Relaxed structures: RuCo

The amount of Ni in RuCo was varied, by putting it in place of one Ru atom (site 2 of 4) in cells of 32 and 8 atoms. In each cell the atoms and the lattice relaxed.

Ni substituting for Ru (site 2 of 4) in RuCo (P3m1), 6.25% Ni, spin-polarized, relaxed in PBEsol:
{"group": "P3m1", "cell": {"a": 5.209, "c": 16.129}, "sites": [["Co", "1a", 0, 0, 0.5684], ["Co", "1c", "2/3", "1/3", 0.1859], ["Co", "1c", "2/3", "1/3", 0.6855], ["Co", "1c", "2/3", "1/3", 0.9365], ["Co", "3d", 0.0023, 0.5012, 0.5678], ["Co", "3d", 0.1646, 0.3291, 0.1852], ["Co", "3d", 0.1668, 0.3337, 0.6861], ["Co", "3d", 0.1671, 0.3343, 0.9357], ["Ni", "1a", 0, 0, 0.3111], ["Ru", "1a", 0, 0, 0.0605], ["Ru", "1a", 0, 0, 0.8116], ["Ru", "1c", "2/3", "1/3", 0.441], ["Ru", "3d", 0.0001, 0.5001, 0.0608], ["Ru", "3d", 0.0006, 0.5003, 0.3108], ["Ru", "3d", 0.1649, 0.3299, 0.4424], ["Ru", "3d", 0.5002, 0.0004, 0.811]]}

Ni substituting for Ru (site 2 of 4) in RuCo (P3m1), 6.25% Ni, spin-polarized, relaxed in r2SCAN (doubtful):
{"group": "P3m1", "cell": {"a": 5.243, "c": 16.39}, "sites": [["Co", "1a", 0, 0, 0.5682], ["Co", "1c", "2/3", "1/3", 0.186], ["Co", "1c", "2/3", "1/3", 0.6842], ["Co", "1c", "2/3", "1/3", 0.9361], ["Co", "3d", 0.0039, 0.502, 0.5679], ["Co", "3d", 0.1622, 0.3245, 0.1864], ["Co", "3d", 0.1659, 0.3319, 0.6849], ["Co", "3d", 0.1675, 0.3349, 0.9362], ["Ni", "1a", 0, 0, 0.3111], ["Ru", "1a", 0, 0, 0.0592], ["Ru", "1a", 0, 0, 0.8124], ["Ru", "1c", "2/3", "1/3", 0.4392], ["Ru", "3d", 0.0013, 0.5007, 0.0613], ["Ru", "3d", 0.002, 0.501, 0.3119], ["Ru", "3d", 0.1644, 0.3289, 0.4409], ["Ru", "3d", 0.5001, 0.0002, 0.8117]]}
